Monoclinic In4AlSb5 from first principles

This crystal was built from In4AlAs5 (Cm; itself made from InAs by substitution) by replacing As by Sb.

VASP relaxed the cell in PBEsol, with PBE PAW potentials (Al, In_d, Sb), a 450 eV cutoff, Gaussian smearing of 0.02 eV. That geometry also served for LAK (VASP). A copy was also relaxed with the machine-learned potential PET-OMAD-S.

Computing times, on virtual CPUs of a shared server
Method | k-points | One run
PBEsol (VASP) | 6×6×6 | 2.8 min on 4 CPUs
LAK (VASP) | 6×6×6 | 7.2 min on 8 CPUs
PET-OMAD-S | n/a | under 1 s on 1 CPU
One run is the wall time to compute the 10-atom cell from scratch, at fixed geometry with those k-points, plus any analysis of its bands, orbitals and charges, which differs between methods.

The crystal is monoclinic (Cm). Its primitive cell in JSON:
{"lattice_angstrom": [[-4.565, 0.0, 0.0], [2.2825, 7.5557, 0.0001], [2.2825, 2.0536, -9.7112]], "species": ["Al", "Sb", "Sb", "Sb", "Sb", "Sb", "In", "In", "In", "In"], "fractional": [[0.3994, 0.449, 0.3498], [0.0018, 0.0057, 0.9979], [0.8083, 0.4022, 0.2144], [0.5912, 0.7852, 0.3972], [0.3969, 0.2061, 0.5878], [0.2019, 0.601, 0.8029], [0.6027, 0.0533, 0.1521], [0.1971, 0.8469, 0.5474], [0.998, 0.2529, 0.7431], [0.8026, 0.6478, 0.9574]]}

Al has 4 Sb at 2.67 to 2.71 Å; In has 4 Sb at 2.81 to 2.83 Å.

Method | Band gap (eV) | Formation energy (eV/atom) | Volume per atom (Å³) | Bulk modulus (GPa)
PBEsol | 0.00 | −0.078 | 33.50 | n/a
PET-OMAD-S | n/a | −0.079 | 33.38 | 41
LAK | 0.72 | n/a | n/a | n/a

It has no band gap in PBEsol.

At 0 K, PET-OMAD-S finds no imaginary vibration in a supercell of 40 atoms.